Relaxed structures: CdHg4Se2Te3

In CdHg4Se2Te3, every Cd atom was replaced by Mg or Pb. Each began in the structure of CdHg4Se2Te3, and the atoms and the lattice relaxed within its symmetry.

CdHg4Se2Te3 (R3m), relaxed in AM05 (VASP):
{"group": "R3m", "cell": {"a": 4.522, "c": 55.295}, "sites": [["Cd", "3a", 0, 0, 0.2015], ["Hg", "3a", 0, 0, 0.3959], ["Hg", "3a", 0, 0, 0.6041], ["Hg", "3a", 0, 0, 0.799], ["Hg", "3a", 0, 0, 0.9997], ["Se", "3a", 0, 0, 0.0482], ["Se", "3a", 0, 0, 0.6522], ["Te", "3a", 0, 0, 0.2524], ["Te", "3a", 0, 0, 0.4472], ["Te", "3a", 0, 0, 0.8499]]}

CdHg4Se2Te3 (R3m), relaxed in GAM (VASP):
{"group": "R3m", "cell": {"a": 4.703, "c": 57.395}, "sites": [["Cd", "3a", 0, 0, 0.7987], ["Hg", "3a", 0, 0, 0.0001], ["Hg", "3a", 0, 0, 0.201], ["Hg", "3a", 0, 0, 0.3962], ["Hg", "3a", 0, 0, 0.6039], ["Se", "3a", 0, 0, 0.348], ["Se", "3a", 0, 0, 0.9518], ["Te", "3a", 0, 0, 0.1499], ["Te", "3a", 0, 0, 0.5526], ["Te", "3a", 0, 0, 0.7478]]}

CdHg4Se2Te3 (R3m), relaxed in PBE0 (our DFT code):
{"group": "R3m", "cell": {"a": 4.533, "c": 55.368}, "sites": [["Cd", "3a", 0, 0, 0.7985], ["Hg", "3a", 0, 0, 0.0002], ["Hg", "3a", 0, 0, 0.2012], ["Hg", "3a", 0, 0, 0.3958], ["Hg", "3a", 0, 0, 0.6041], ["Se", "3a", 0, 0, 0.3476], ["Se", "3a", 0, 0, 0.9518], ["Te", "3a", 0, 0, 0.1503], ["Te", "3a", 0, 0, 0.553], ["Te", "3a", 0, 0, 0.7475]]}

MgHg4Se2Te3 (R3m), relaxed in r2SCAN (our DFT code):
{"group": "R3m", "cell": {"a": 4.531, "c": 55.215}, "sites": [["Hg", "3a", 0, 0, 0.3958], ["Hg", "3a", 0, 0, 0.6039], ["Hg", "3a", 0, 0, 0.7995], ["Hg", "3a", 0, 0, 0.9993], ["Mg", "3a", 0, 0, 0.201], ["Se", "3a", 0, 0, 0.0481], ["Se", "3a", 0, 0, 0.6522], ["Te", "3a", 0, 0, 0.2518], ["Te", "3a", 0, 0, 0.4474], ["Te", "3a", 0, 0, 0.851]]}

MgHg4Se2Te3 (R3m), relaxed in PBEsol (our DFT code):
{"group": "R3m", "cell": {"a": 4.491, "c": 54.855}, "sites": [["Hg", "3a", 0, 0, 0.0006], ["Hg", "3a", 0, 0, 0.2007], ["Hg", "3a", 0, 0, 0.3959], ["Hg", "3a", 0, 0, 0.6042], ["Mg", "3a", 0, 0, 0.7989], ["Se", "3a", 0, 0, 0.3477], ["Se", "3a", 0, 0, 0.9519], ["Te", "3a", 0, 0, 0.1494], ["Te", "3a", 0, 0, 0.5528], ["Te", "3a", 0, 0, 0.748]]}

MgHg4Se2Te3 (R3m), relaxed in AM05 (VASP):
{"group": "R3m", "cell": {"a": 4.516, "c": 55.142}, "sites": [["Hg", "3a", 0, 0, 0.0005], ["Hg", "3a", 0, 0, 0.2006], ["Hg", "3a", 0, 0, 0.3962], ["Hg", "3a", 0, 0, 0.604], ["Mg", "3a", 0, 0, 0.7989], ["Se", "3a", 0, 0, 0.348], ["Se", "3a", 0, 0, 0.9518], ["Te", "3a", 0, 0, 0.1494], ["Te", "3a", 0, 0, 0.5526], ["Te", "3a", 0, 0, 0.7481]]}

MgHg4Se2Te3 (R3m), relaxed in GAM (VASP):
{"group": "R3m", "cell": {"a": 4.679, "c": 56.997}, "sites": [["Hg", "3a", 0, 0, 0.0006], ["Hg", "3a", 0, 0, 0.1999], ["Hg", "3a", 0, 0, 0.397], ["Hg", "3a", 0, 0, 0.6037], ["Mg", "3a", 0, 0, 0.7991], ["Se", "3a", 0, 0, 0.3486], ["Se", "3a", 0, 0, 0.9519], ["Te", "3a", 0, 0, 0.1482], ["Te", "3a", 0, 0, 0.552], ["Te", "3a", 0, 0, 0.749]]}

MgHg4Se2Te3 (R3m), relaxed in PBE0 (our DFT code):
{"group": "R3m", "cell": {"a": 4.52, "c": 55.162}, "sites": [["Hg", "3a", 0, 0, 0.0004], ["Hg", "3a", 0, 0, 0.2005], ["Hg", "3a", 0, 0, 0.3963], ["Hg", "3a", 0, 0, 0.6039], ["Mg", "3a", 0, 0, 0.799], ["Se", "3a", 0, 0, 0.348], ["Se", "3a", 0, 0, 0.9518], ["Te", "3a", 0, 0, 0.1493], ["Te", "3a", 0, 0, 0.5525], ["Te", "3a", 0, 0, 0.7483]]}

MgHg4Se2Te3 (R3m), relaxed in LDA (CP2K):
{"group": "R3m", "cell": {"a": 4.464, "c": 54.531}, "sites": [["Hg", "3a", 0, 0, 0.0006], ["Hg", "3a", 0, 0, 0.2009], ["Hg", "3a", 0, 0, 0.3955], ["Hg", "3a", 0, 0, 0.6046], ["Mg", "3a", 0, 0, 0.7986], ["Se", "3a", 0, 0, 0.3475], ["Se", "3a", 0, 0, 0.952], ["Te", "3a", 0, 0, 0.1496], ["Te", "3a", 0, 0, 0.5531], ["Te", "3a", 0, 0, 0.7476]]}

PbHg4Se2Te3 (R3m), unstable to distortion according to a learned potential, relaxed in r2SCAN (our DFT code):
{"group": "R3m", "cell": {"a": 4.533, "c": 59.144}, "sites": [["Hg", "3a", 0, 0, 0.2074], ["Hg", "3a", 0, 0, 0.3893], ["Hg", "3a", 0, 0, 0.6063], ["Hg", "3a", 0, 0, 0.9983], ["Pb", "3a", 0, 0, 0.7979], ["Se", "3a", 0, 0, 0.3435], ["Se", "3a", 0, 0, 0.9519], ["Te", "3a", 0, 0, 0.1582], ["Te", "3a", 0, 0, 0.5571], ["Te", "3a", 0, 0, 0.7402]]}

PbHg4Se2Te3 (R3m), unstable to distortion according to a learned potential, relaxed in PBEsol (our DFT code):
{"group": "R3m", "cell": {"a": 4.49, "c": 58.533}, "sites": [["Hg", "3a", 0, 0, 0.207], ["Hg", "3a", 0, 0, 0.3895], ["Hg", "3a", 0, 0, 0.606], ["Hg", "3a", 0, 0, 0.9983], ["Pb", "3a", 0, 0, 0.7976], ["Se", "3a", 0, 0, 0.3438], ["Se", "3a", 0, 0, 0.952], ["Te", "3a", 0, 0, 0.1581], ["Te", "3a", 0, 0, 0.557], ["Te", "3a", 0, 0, 0.7406]]}

PbHg4Se2Te3 (R3m), unstable to distortion according to a learned potential, relaxed in AM05 (VASP):
{"group": "R3m", "cell": {"a": 4.519, "c": 58.831}, "sites": [["Hg", "3a", 0, 0, 0.207], ["Hg", "3a", 0, 0, 0.3898], ["Hg", "3a", 0, 0, 0.6058], ["Hg", "3a", 0, 0, 0.9983], ["Pb", "3a", 0, 0, 0.7977], ["Se", "3a", 0, 0, 0.344], ["Se", "3a", 0, 0, 0.9519], ["Te", "3a", 0, 0, 0.158], ["Te", "3a", 0, 0, 0.5567], ["Te", "3a", 0, 0, 0.7407]]}

PbHg4Se2Te3 (R3m), unstable to distortion according to a learned potential, relaxed in GAM (VASP):
{"group": "R3m", "cell": {"a": 4.704, "c": 60.975}, "sites": [["Hg", "3a", 0, 0, 0.2068], ["Hg", "3a", 0, 0, 0.3906], ["Hg", "3a", 0, 0, 0.6058], ["Hg", "3a", 0, 0, 0.9985], ["Pb", "3a", 0, 0, 0.798], ["Se", "3a", 0, 0, 0.3444], ["Se", "3a", 0, 0, 0.9519], ["Te", "3a", 0, 0, 0.1568], ["Te", "3a", 0, 0, 0.5562], ["Te", "3a", 0, 0, 0.7411]]}

PbHg4Se2Te3 (R3m), unstable to distortion according to a learned potential, relaxed in PBE0 (our DFT code):
{"group": "R3m", "cell": {"a": 4.531, "c": 58.865}, "sites": [["Hg", "3a", 0, 0, 0.0016], ["Hg", "3a", 0, 0, 0.3941], ["Hg", "3a", 0, 0, 0.6099], ["Hg", "3a", 0, 0, 0.7928], ["Pb", "3a", 0, 0, 0.2023], ["Se", "3a", 0, 0, 0.0484], ["Se", "3a", 0, 0, 0.6562], ["Te", "3a", 0, 0, 0.2596], ["Te", "3a", 0, 0, 0.4433], ["Te", "3a", 0, 0, 0.8419]]}

PbHg4Se2Te3 (R3m), unstable to distortion according to a learned potential, relaxed in LDA (CP2K):
{"group": "R3m", "cell": {"a": 4.45, "c": 58.093}, "sites": [["Hg", "3a", 0, 0, 0.0016], ["Hg", "3a", 0, 0, 0.3939], ["Hg", "3a", 0, 0, 0.6105], ["Hg", "3a", 0, 0, 0.7934], ["Pb", "3a", 0, 0, 0.2024], ["Se", "3a", 0, 0, 0.0479], ["Se", "3a", 0, 0, 0.6561], ["Te", "3a", 0, 0, 0.259], ["Te", "3a", 0, 0, 0.4429], ["Te", "3a", 0, 0, 0.8423]]}

MgHg4Se2Te3 (R3m), held on the lattice of CdHg4Se2Te3, relaxed in r2SCAN (our DFT code):
{"group": "R3m", "cell": {"a": 4.541, "c": 55.478}, "sites": [["Hg", "3a", 0, 0, 0.0006], ["Hg", "3a", 0, 0, 0.2005], ["Hg", "3a", 0, 0, 0.3961], ["Hg", "3a", 0, 0, 0.6042], ["Mg", "3a", 0, 0, 0.799], ["Se", "3a", 0, 0, 0.3479], ["Se", "3a", 0, 0, 0.9519], ["Te", "3a", 0, 0, 0.1491], ["Te", "3a", 0, 0, 0.5526], ["Te", "3a", 0, 0, 0.7482]]}

MgHg4Se2Te3 (R3m), held on the lattice of CdHg4Se2Te3, relaxed in PBEsol (our DFT code):
{"group": "R3m", "cell": {"a": 4.497, "c": 55.01}, "sites": [["Hg", "3a", 0, 0, 0.0005], ["Hg", "3a", 0, 0, 0.2006], ["Hg", "3a", 0, 0, 0.3959], ["Hg", "3a", 0, 0, 0.6042], ["Mg", "3a", 0, 0, 0.7988], ["Se", "3a", 0, 0, 0.3478], ["Se", "3a", 0, 0, 0.9519], ["Te", "3a", 0, 0, 0.1495], ["Te", "3a", 0, 0, 0.5528], ["Te", "3a", 0, 0, 0.748]]}

MgHg4Se2Te3 (R3m), held on the lattice of CdHg4Se2Te3, relaxed in AM05 (VASP):
{"group": "R3m", "cell": {"a": 4.522, "c": 55.293}, "sites": [["Hg", "3a", 0, 0, 0.396], ["Hg", "3a", 0, 0, 0.6038], ["Hg", "3a", 0, 0, 0.7994], ["Hg", "3a", 0, 0, 0.9995], ["Mg", "3a", 0, 0, 0.2011], ["Se", "3a", 0, 0, 0.0482], ["Se", "3a", 0, 0, 0.652], ["Te", "3a", 0, 0, 0.252], ["Te", "3a", 0, 0, 0.4474], ["Te", "3a", 0, 0, 0.8506]]}

MgHg4Se2Te3 (R3m), held on the lattice of CdHg4Se2Te3, relaxed in GAM (VASP):
{"group": "R3m", "cell": {"a": 4.702, "c": 57.396}, "sites": [["Hg", "3a", 0, 0, 0.0005], ["Hg", "3a", 0, 0, 0.1999], ["Hg", "3a", 0, 0, 0.397], ["Hg", "3a", 0, 0, 0.6036], ["Mg", "3a", 0, 0, 0.7991], ["Se", "3a", 0, 0, 0.3487], ["Se", "3a", 0, 0, 0.9519], ["Te", "3a", 0, 0, 0.1482], ["Te", "3a", 0, 0, 0.552], ["Te", "3a", 0, 0, 0.749]]}

MgHg4Se2Te3 (R3m), held on the lattice of CdHg4Se2Te3, relaxed in PBE0 (our DFT code):
{"group": "R3m", "cell": {"a": 4.533, "c": 55.368}, "sites": [["Hg", "3a", 0, 0, 0.3962], ["Hg", "3a", 0, 0, 0.6037], ["Hg", "3a", 0, 0, 0.7994], ["Hg", "3a", 0, 0, 0.9996], ["Mg", "3a", 0, 0, 0.201], ["Se", "3a", 0, 0, 0.0482], ["Se", "3a", 0, 0, 0.652], ["Te", "3a", 0, 0, 0.2518], ["Te", "3a", 0, 0, 0.4475], ["Te", "3a", 0, 0, 0.8506]]}

MgHg4Se2Te3 (R3m), held on the lattice of CdHg4Se2Te3, relaxed in LDA (CP2K):
{"group": "R3m", "cell": {"a": 4.467, "c": 54.653}, "sites": [["Hg", "3a", 0, 0, 0.0006], ["Hg", "3a", 0, 0, 0.2009], ["Hg", "3a", 0, 0, 0.3955], ["Hg", "3a", 0, 0, 0.6046], ["Mg", "3a", 0, 0, 0.7985], ["Se", "3a", 0, 0, 0.3475], ["Se", "3a", 0, 0, 0.952], ["Te", "3a", 0, 0, 0.1496], ["Te", "3a", 0, 0, 0.5531], ["Te", "3a", 0, 0, 0.7476]]}
